Crystal record: NbHfCr2N2 (P4mm)

This crystal was modelled from NbMoCr2N2 (P4mm; itself made from NbCrN by substitution) by replacing Mo by Hf.

Quantum ESPRESSO relaxed the cell in PBE, with GBRV 1.5 ultrasoft PBE pseudopotentials, cutoffs of 50 Ry for the orbitals and 400 Ry for the density, and Gaussian smearing of 0.1 eV. A copy was also relaxed with the machine-learned potential MACE-MPA-0, LAK (VASP) and rev-vdW-DF2 (VASP).

Computing times, on virtual CPUs of a shared server
Method | k-points | One run
PBE (Quantum ESPRESSO) | 12×12×5 | 5.2 min on 8 CPUs
rev-vdW-DF2 (VASP) | 12×12×5 | not given
LAK (VASP) | 12×12×5 | not given
MACE-MPA-0 | n/a | under 1 s on 1 CPU
One run is the wall time to compute the 6-atom cell from scratch, at fixed geometry with those k-points, plus any analysis of its bands, orbitals and charges, which differs between methods.

The density of states is a broadened average over interpolated bands, and can be 20% or more from the value at the Fermi level itself. The spins were started parallel, and another order may lie lower.

The crystal is tetragonal (P4mm). Its primitive cell in POSCAR format:
NbHfCr2N2
1.0
3.0707 0 0
0 3.0707 0
0 0 7.3839
N Cr Nb Hf
2 2 1 1
Direct
0 0 0.1436
0.5 0.5 0.8623
0 0 0.4155
0.5 0.5 0.5771
0.5 0.5 0.1727
0 0 0.8289

Property | PBE | MACE-MPA-0 | LAK | rev-vdW-DF2
Formation energy (eV/atom) | −0.934 | −0.966 | n/a | −1.037
Spin moment per atom (μB) | 0.03 | n/a | 0.00 | 0.00
Volume per atom (Å³) | 11.60 | 11.61 | 11.86 | 11.48
Bulk modulus (GPa) | n/a | 265 | n/a | n/a
Density of states at E_F (states/eV per atom) | 0.40 | n/a | 0.36 | 0.42

It has no band gap in PBE, and the states at the Fermi level are mainly Cr d.

At 0 K, MACE-MPA-0 finds no imaginary vibration in a supercell of 24 atoms.